Hexagonal NbRuN2Br2 from first principles

This crystal was built from NbMoN2I2 (P-6m2; itself made from MoSe2 by substitution) by replacing I by Br, then replacing Mo by Ru.

Method
PBEsol: plane-wave DFT (VASP), gave the structure
PET-OMat-S: machine-learned potential, relaxed for itself

Computing times, on virtual CPUs of a shared server
Method | k-points | One run
PBEsol (VASP) | 13×13×3 | 5.7 min on 1 CPU
PET-OMat-S | n/a | under 1 s on 1 CPU
One run is the wall time to compute the 6-atom cell from scratch, at fixed geometry with those k-points, plus any analysis of its bands, orbitals and charges, which differs between methods.

A machine-learned potential finds that this structure, once disturbed, distorts and gains at least 253 meV per atom. The density of states is a broadened average over interpolated bands, and can be 20% or more from the value at the Fermi level itself. The formation energy's elemental references include the Br2 molecule. Bulk NbRuN2Br2 was computed with parallel spins. At its relaxed geometry under PBEsol, the lower of two antiparallel starts ends within 15 meV per magnetic atom, so the true order is left open.

Structure
The crystal is hexagonal (P-6m2). Its primitive cell in extended XYZ format, in Å:
6
Lattice="3.3755 0 0 -1.6878 2.9233 0 0 0 10.3758" pbc="T T T"
N 1.688 0.974 0.766
N 1.688 0.974 9.609
Nb 0 1.949 0
Ru 1.688 0.974 5.188
Br 0 1.949 7.007
Br 0 1.949 3.369

Properties
Property | PBEsol | PET-OMat-S
Formation energy (eV/atom) | 0.021 | 0.073
Spin moment per atom (μB) | 0.58 | n/a
Volume per atom (Å³) | 17.06 | 18.72
Bulk modulus (GPa) | n/a | 55
Density of states at E_F (states/eV per atom) | 0.62 | n/a

It has no band gap in PBEsol, and the states at the Fermi level are mainly Ru d and Nb d.

Stability
At 0 K, PET-OMat-S finds it unstable, with imaginary vibration in a supercell of 24 atoms (down to 90i cm⁻¹). In PBEsol it is unstable against its elements.